Relaxed structures: V2IrC

Films of V2IrC with (11-20) faces were cut to different thicknesses. Each has the bulk's composition, and bare surfaces. Indices refer to the conventional cell of the ordered crystal (R3m). The in-plane lattice was held at the bulk's, and all atoms relaxed.

V2IrC (R3m), relaxed in r2SCAN:
{"group": "R3m", "cell": {"a": 2.84, "c": 19.557}, "sites": [["C", "3a", 0, 0, 0.6086], ["Ir", "3a", 0, 0, 0.4404], ["V", "3a", 0, 0, 0.0002], ["V", "3a", 0, 0, 0.2172]]}

V2IrC (R3m), relaxed in PBEsol:
{"group": "R3m", "cell": {"a": 2.822, "c": 19.493}, "sites": [["C", "3a", 0, 0, 0.3915], ["Ir", "3a", 0, 0, 0.5594], ["V", "3a", 0, 0, 0.7827], ["V", "3a", 0, 0, 0.9999]]}

The (11-20) surface of V2IrC (R3m), 4.2 Å film, relaxed in r2SCAN:
12
Lattice="6.7217 -0.0053 0 -1.1962 4.7715 0 0 0 15.8215" pbc="T T F"
C 0.07 4.217 6.455
Ir 4.476 0.39 6.624
V 2.179 1.143 6.685
V 5.997 2.452 6.702
V 0.003 0.03 7.911
C 0.754 1.85 7.911
Ir 3.844 2.803 7.911
V 1.392 3.699 7.911
V 2.179 1.143 9.136
V 5.997 2.452 9.119
Ir 4.476 0.39 9.197
C 0.07 4.217 9.366

The (11-20) surface of V2IrC (R3m), 4.2 Å film, relaxed in PBEsol:
12
Lattice="6.6988 0 0 -1.1884 4.7404 0 0 0 15.8215" pbc="T T F"
C 0.078 4.204 6.457
Ir 4.455 0.355 6.621
V 2.144 1.165 6.651
V 5.994 2.445 6.684
V 6.686 0.041 7.911
C 0.756 1.86 7.911
Ir 3.851 2.699 7.911
V 1.413 3.717 7.911
V 5.994 2.445 9.137
Ir 4.455 0.355 9.201
V 2.144 1.165 9.17
C 0.078 4.204 9.364

The (11-20) surface of V2IrC (R3m), 5.6 Å film, relaxed in r2SCAN:
16
Lattice="6.7217 -0.0053 0 -1.1962 4.7715 0 0 0 17.2323" pbc="T T F"
C 0.114 4.221 6.39
V 2.194 1.161 6.628
V 5.957 2.491 6.638
Ir 4.483 0.347 6.729
V 0.044 0.007 7.839
C 0.683 1.862 7.815
Ir 3.872 2.733 7.875
V 1.371 3.704 7.897
V 1.969 1.319 9.336
Ir 4.47 0.347 9.357
V -0.555 2.393 9.394
C 0.085 4.248 9.417
Ir 3.885 2.733 10.503
V 6.555 0.105 10.595
V 1.596 3.546 10.605
C 0.713 1.835 10.842

The (11-20) surface of V2IrC (R3m), 5.6 Å film, relaxed in PBEsol:
16
Lattice="6.6988 0 0 -1.1884 4.7404 0 0 0 17.2323" pbc="T T F"
C 0.126 4.195 6.405
V 2.162 1.18 6.614
V 5.954 2.464 6.643
Ir 4.454 0.347 6.741
C 0.692 1.849 7.831
V 0.045 0.003 7.856
Ir 3.861 2.714 7.879
V 1.372 3.683 7.904
V 1.966 1.312 9.328
Ir 4.455 0.344 9.353
V -0.55 2.373 9.377
C 0.098 4.219 9.401
Ir 3.86 2.717 10.492
V 6.548 0.094 10.589
V 1.567 3.55 10.618
C 0.721 1.825 10.828

The (11-20) surface of V2IrC (R3m), 7.1 Å film, relaxed in r2SCAN:
20
Lattice="6.7217 -0.0053 0 -1.1962 4.7715 0 0 0 18.6431" pbc="T T F"
C 0.086 4.24 6.392
V 2.215 1.179 6.611
V 5.924 2.499 6.628
Ir 4.504 0.307 6.695
V 0.001 0.042 7.839
C 0.71 1.877 7.762
V 1.387 3.738 7.844
Ir 3.892 2.694 7.975
Ir 4.488 0.237 9.322
V 1.955 1.309 9.322
V -0.526 2.373 9.322
C 0.075 4.246 9.322
Ir 3.892 2.694 10.668
V 0.001 0.042 10.804
V 1.387 3.738 10.799
C 0.71 1.877 10.881
Ir 4.504 0.307 11.948
V 2.215 1.179 12.032
V 5.924 2.499 12.016
C 0.086 4.24 12.251

The (11-20) surface of V2IrC (R3m), 7.1 Å film, relaxed in PBEsol:
20
Lattice="6.6988 0 0 -1.1884 4.7404 0 0 0 18.6431" pbc="T T F"
C 0.1 4.216 6.405
V 2.19 1.196 6.608
V 5.92 2.481 6.635
Ir 4.473 0.308 6.713
C 0.712 1.863 7.781
V 0.009 0.033 7.851
V 1.387 3.708 7.857
Ir 3.878 2.678 7.984
Ir 4.472 0.251 9.322
V 1.947 1.306 9.322
V -0.524 2.351 9.322
C 0.083 4.215 9.322
Ir 3.878 2.678 10.659
V 0.009 0.033 10.792
V 1.387 3.708 10.786
C 0.712 1.863 10.862
Ir 4.473 0.308 11.93
V 2.19 1.196 12.035
V 5.92 2.481 12.008
C 0.1 4.216 12.238

The (11-20) surface of V2IrC (R3m), 8.5 Å film, relaxed in r2SCAN:
24
Lattice="6.7217 -0.0053 0 -1.1962 4.7715 0 0 0 20.0538" pbc="T T F"
C 0.094 4.24 6.383
V 2.212 1.184 6.586
V 5.917 2.504 6.616
Ir 4.484 0.357 6.738
V 0.016 0.019 7.84
C 0.699 1.87 7.754
V 1.398 3.727 7.83
Ir 3.875 2.732 7.98
V 1.983 1.307 9.25
V -0.547 2.359 9.294
C 0.107 4.227 9.297
Ir 4.477 0.266 9.381
Ir 3.879 2.652 10.672
C 0.705 1.841 10.757
V 1.385 3.693 10.804
V -1.145 4.745 10.76
Ir 4.473 0.346 12.073
V 1.997 1.341 12.224
V -0.582 2.404 12.214
C 0.101 4.256 12.3
Ir 3.886 2.743 13.316
V 6.515 0.118 13.438
V 1.614 3.57 13.468
C 0.692 1.854 13.671

The (11-20) surface of V2IrC (R3m), 8.5 Å film, relaxed in PBEsol:
24
Lattice="6.6988 0 0 -1.1884 4.7404 0 0 0 20.0538" pbc="T T F"
C 0.102 4.217 6.395
V 2.188 1.196 6.587
V 5.913 2.486 6.628
Ir 4.458 0.347 6.75
C 0.705 1.859 7.773
V 1.398 3.707 7.846
V 0.016 0.016 7.857
Ir 3.868 2.707 7.994
V 1.972 1.308 9.261
V -0.545 2.344 9.295
C 0.112 4.202 9.301
Ir 4.463 0.265 9.384
Ir 3.869 2.635 10.67
C 0.706 1.832 10.753
V 1.378 3.678 10.793
V -1.14 4.714 10.759
Ir 4.462 0.337 12.06
V 1.992 1.337 12.208
V -0.578 2.386 12.197
C 0.11 4.229 12.281
Ir 3.864 2.718 13.303
V 6.507 0.116 13.426
V 1.593 3.566 13.467
C 0.696 1.847 13.659
